Relaxed structures: SnSSe

Sheets with different numbers of (001) layers were taken from layered SnSSe, stacked as in the bulk. Indices refer to the conventional cell of the ordered crystal (Pmn21). On the hexagonal axes of the simpler crystal in which S and Se aren't told apart, (001) is of the type {0001}. Each sheet stands free in vacuum, and its atoms and in-plane lattice relaxed.

SnSSe (Pmn21), relaxed in PBE+D3(BJ) (GPAW):
{"group": "Pmn2_1", "cell": {"a": 3.75, "b": 6.477, "c": 11.871}, "sites": [["S", "2a", 0, 0.4125, 0.7477], ["S", "2a", 0, 0.7531, 0.0024], ["Se", "2a", 0, 0.0878, 0.2611], ["Se", "2a", 0, 0.7457, 0.4886], ["Sn", "2a", 0, 0.0824, 0.625], ["Sn", "2a", 0, 0.4239, 0.1253]]}

A sheet of SnSSe (Pmn21), 1 layer, relaxed in PBE+D3(BJ) (GPAW):
6
Lattice="6.4647 0 0 0 3.7424 0 0 0 16.2401" pbc="T T F"
Se 0.565 1.871 6.496
S 3.8 0 6.658
Sn 5.93 0 8.121
Sn 2.74 1.871 8.115
S 4.87 1.871 9.579
Se 1.641 0 9.74

A sheet of SnSSe (Pmn21), 2 layers, relaxed in PBE+D3(BJ) (GPAW):
12
Lattice="6.4698 0 0 0 3.7456 0 0 0 22.187" pbc="T T F"
Se 0.555 1.873 6.488
S 3.802 0 6.648
Sn 5.931 0 8.114
Sn 2.737 1.873 8.098
S 4.864 1.873 9.568
Se 1.643 0 9.726
Se 5.902 0 12.456
S 2.678 1.873 12.618
Sn 3.732 0 14.08
Sn 0.54 1.873 14.072
S 1.597 0 15.532
Se 4.837 1.873 15.701
